Relaxed structures: WP2

Shear strain was applied to WP2 between [001] and [100]. The strain is the decrease of the right angle between them, in hundredths of a radian. Only the atoms relaxed in the strained cells.

WP2 (Cmc21), relaxed in r2SCAN (VASP):
{"group": "Cmc2_1", "cell": {"a": 3.184, "b": 11.165, "c": 4.989}, "sites": [["P", "4a", 0, 0.2996, 0.6991], ["P", "4a", 0, 0.4307, 0.3829], ["W", "4a", 0, 0.0933, 0.501]]}

WP2 (Cmc21), relaxed in OFR2 (VASP):
{"group": "Cmc2_1", "cell": {"a": 3.174, "b": 11.155, "c": 4.987}, "sites": [["P", "4a", 0, 0.2988, 0.7002], ["P", "4a", 0, 0.4307, 0.3823], ["W", "4a", 0, 0.0933, 0.5006]]}

WP2 (Cmc21), +2.25% shear strain between [001] and [100], relaxed in r2SCAN (VASP):
{"group": "Cc", "cell": {"a": 3.185, "b": 11.165, "c": 4.989, "beta": 91.29}, "sites": [["P", "4a", 0.0044, 0.2996, 0.8009], ["P", "4a", 0.497, 0.0693, 0.6169], ["W", "4a", 0.4986, 0.4067, 0.4991]]}

WP2 (Cmc21), +2.25% shear strain between [001] and [100], relaxed in PBEsol (VASP):
{"group": "Cc", "cell": {"a": 3.152, "b": 11.137, "c": 4.956, "beta": 91.29}, "sites": [["P", "4a", 0.0052, 0.297, 0.7995], ["P", "4a", 0.4962, 0.0702, 0.617], ["W", "4a", 0.4985, 0.4069, 0.5005]]}

WP2 (Cmc21), +2.25% shear strain between [001] and [100], relaxed in OFR2 (VASP):
{"group": "Cc", "cell": {"a": 3.174, "b": 11.155, "c": 4.988, "beta": 91.29}, "sites": [["P", "4a", 0.0047, 0.2988, 0.7999], ["P", "4a", 0.4968, 0.0694, 0.6176], ["W", "4a", 0.4985, 0.4067, 0.4995]]}

WP2 (Cmc21), +4.5% shear strain between [001] and [100], relaxed in r2SCAN (VASP):
{"group": "Cc", "cell": {"a": 3.185, "b": 11.165, "c": 4.99, "beta": 92.58}, "sites": [["P", "4a", 0.0088, 0.2995, 0.8011], ["P", "4a", 0.4941, 0.0693, 0.6165], ["W", "4a", 0.4971, 0.4066, 0.4995]]}

WP2 (Cmc21), +4.5% shear strain between [001] and [100], relaxed in PBEsol (VASP):
{"group": "Cc", "cell": {"a": 3.152, "b": 11.137, "c": 4.957, "beta": 92.58}, "sites": [["P", "4a", 0.0105, 0.2969, 0.7997], ["P", "4a", 0.4925, 0.0702, 0.6166], ["W", "4a", 0.497, 0.4069, 0.5008]]}

WP2 (Cmc21), +4.5% shear strain between [001] and [100], relaxed in OFR2 (VASP):
{"group": "Cc", "cell": {"a": 3.175, "b": 11.155, "c": 4.989, "beta": 92.58}, "sites": [["P", "4a", 0.0095, 0.2987, 0.8], ["P", "4a", 0.4936, 0.0694, 0.6171], ["W", "4a", 0.497, 0.4067, 0.4999]]}

WP2 (Cmc21), +6.75% shear strain between [001] and [100], relaxed in r2SCAN (VASP):
{"group": "Cc", "cell": {"a": 3.186, "b": 11.165, "c": 4.992, "beta": 93.87}, "sites": [["P", "4a", 0.0132, 0.2994, 0.8013], ["P", "4a", 0.4914, 0.0694, 0.6157], ["W", "4a", 0.4954, 0.4066, 0.5001]]}

WP2 (Cmc21), +6.75% shear strain between [001] and [100], relaxed in PBEsol (VASP):
{"group": "Cc", "cell": {"a": 3.153, "b": 11.137, "c": 4.958, "beta": 93.87}, "sites": [["P", "4a", 0.0158, 0.2968, 0.7999], ["P", "4a", 0.4888, 0.0703, 0.6158], ["W", "4a", 0.4954, 0.4068, 0.5014]]}

WP2 (Cmc21), +6.75% shear strain between [001] and [100], relaxed in OFR2 (VASP):
{"group": "Cc", "cell": {"a": 3.176, "b": 11.155, "c": 4.99, "beta": 93.87}, "sites": [["P", "4a", 0.0142, 0.2986, 0.8002], ["P", "4a", 0.4905, 0.0695, 0.6163], ["W", "4a", 0.4953, 0.4067, 0.5005]]}
